Relaxed structures: SrBiO2I

Biaxial strain was applied to SrBiO2I in the (010) plane. Positive strain is tensile. The atoms and the rest of the lattice relaxed, so that the only stress is the imposed one.

SrBiO2I (Cmcm), relaxed in PBE (our DFT code):
{"group": "Cmcm", "cell": {"a": 5.945, "b": 13.905, "c": 5.817}, "sites": [["Bi", "4c", 0, 0.4273, 0.25], ["I", "4c", 0, 0.2434, 0.75], ["O", "8e", 0.232, 0.5, 0], ["Sr", "4c", 0, 0.0918, 0.25]]}

SrBiO2I (Cmcm), relaxed in r2SCAN+D4 (our DFT code):
{"group": "Cmcm", "cell": {"a": 5.885, "b": 13.566, "c": 5.752}, "sites": [["Bi", "4c", 0, 0.4262, 0.25], ["I", "4c", 0, 0.2446, 0.75], ["O", "8e", 0.2304, 0.5, 0], ["Sr", "4c", 0, 0.0938, 0.25]]}

SrBiO2I (Cmcm), -1% biaxial strain in the (010) plane, relaxed in PBEsol (VASP):
{"group": "Cmcm", "cell": {"a": 5.8, "b": 13.539, "c": 5.685}, "sites": [["Bi", "4c", 0, 0.4242, 0.25], ["I", "4c", 0, 0.2454, 0.75], ["O", "8e", 0.2335, 0.5, 0], ["Sr", "4c", 0, 0.095, 0.25]]}

SrBiO2I (Cmcm), -1% biaxial strain in the (010) plane, relaxed in PBE (our DFT code):
{"group": "Cmcm", "cell": {"a": 5.886, "b": 14.029, "c": 5.759}, "sites": [["Bi", "4c", 0, 0.427, 0.25], ["I", "4c", 0, 0.244, 0.75], ["O", "8e", 0.2331, 0.5, 0], ["Sr", "4c", 0, 0.0927, 0.25]]}

SrBiO2I (Cmcm), -0.5% biaxial strain in the (010) plane, relaxed in PBEsol (VASP):
{"group": "Cmcm", "cell": {"a": 5.83, "b": 13.468, "c": 5.714}, "sites": [["Bi", "4c", 0, 0.4243, 0.25], ["I", "4c", 0, 0.2451, 0.75], ["O", "8e", 0.233, 0.5, 0], ["Sr", "4c", 0, 0.0946, 0.25]]}

SrBiO2I (Cmcm), -0.5% biaxial strain in the (010) plane, relaxed in PBE (our DFT code):
{"group": "Cmcm", "cell": {"a": 5.916, "b": 13.967, "c": 5.788}, "sites": [["Bi", "4c", 0, 0.4272, 0.25], ["I", "4c", 0, 0.2437, 0.75], ["O", "8e", 0.2326, 0.5, 0], ["Sr", "4c", 0, 0.0923, 0.25]]}

SrBiO2I (Cmcm), +0.5% biaxial strain in the (010) plane, relaxed in PBEsol (VASP):
{"group": "Cmcm", "cell": {"a": 5.888, "b": 13.329, "c": 5.771}, "sites": [["Bi", "4c", 0, 0.4245, 0.25], ["I", "4c", 0, 0.2445, 0.75], ["O", "8e", 0.2318, 0.5, 0], ["Sr", "4c", 0, 0.0937, 0.25]]}

SrBiO2I (Cmcm), +0.5% biaxial strain in the (010) plane, relaxed in PBE (our DFT code):
{"group": "Cmcm", "cell": {"a": 5.975, "b": 13.847, "c": 5.846}, "sites": [["Bi", "4c", 0, 0.4275, 0.25], ["I", "4c", 0, 0.243, 0.75], ["O", "8e", 0.2314, 0.5, 0], ["Sr", "4c", 0, 0.0913, 0.25]]}

SrBiO2I (Cmcm), +1% biaxial strain in the (010) plane, relaxed in PBEsol (VASP):
{"group": "Cmcm", "cell": {"a": 5.917, "b": 13.261, "c": 5.8}, "sites": [["Bi", "4c", 0, 0.4247, 0.25], ["I", "4c", 0, 0.2442, 0.75], ["O", "8e", 0.2312, 0.5, 0], ["Sr", "4c", 0, 0.0933, 0.25]]}

SrBiO2I (Cmcm), +1% biaxial strain in the (010) plane, relaxed in PBE (our DFT code):
{"group": "Cmcm", "cell": {"a": 6.005, "b": 13.785, "c": 5.875}, "sites": [["Bi", "4c", 0, 0.4277, 0.25], ["I", "4c", 0, 0.2428, 0.75], ["O", "8e", 0.2309, 0.5, 0], ["Sr", "4c", 0, 0.0909, 0.25]]}

SrBiO2I (Cmcm), +1% biaxial strain in the (010) plane, relaxed in r2SCAN+D4 (our DFT code):
{"group": "Cmcm", "cell": {"a": 5.944, "b": 13.425, "c": 5.81}, "sites": [["Bi", "4c", 0, 0.4264, 0.25], ["I", "4c", 0, 0.244, 0.75], ["O", "8e", 0.2293, 0.5, 0], ["Sr", "4c", 0, 0.0929, 0.25]]}

SrBiO2I (Cmcm), +1% biaxial strain in the (010) plane, other dimensions held, relaxed in PBEsol (VASP):
{"group": "Cmcm", "cell": {"a": 5.917, "b": 13.398, "c": 5.8}, "sites": [["Bi", "4c", 0, 0.4253, 0.25], ["I", "4c", 0, 0.2441, 0.75], ["O", "8e", 0.2313, 0.5, 0], ["Sr", "4c", 0, 0.0928, 0.25]]}

SrBiO2I (Cmcm), +1% biaxial strain in the (010) plane, other dimensions held, relaxed in PBE (our DFT code):
{"group": "Cmcm", "cell": {"a": 6.005, "b": 13.907, "c": 5.875}, "sites": [["Bi", "4c", 0, 0.4283, 0.25], ["I", "4c", 0, 0.2423, 0.75], ["O", "8e", 0.2309, 0.5, 0], ["Sr", "4c", 0, 0.0904, 0.25]]}
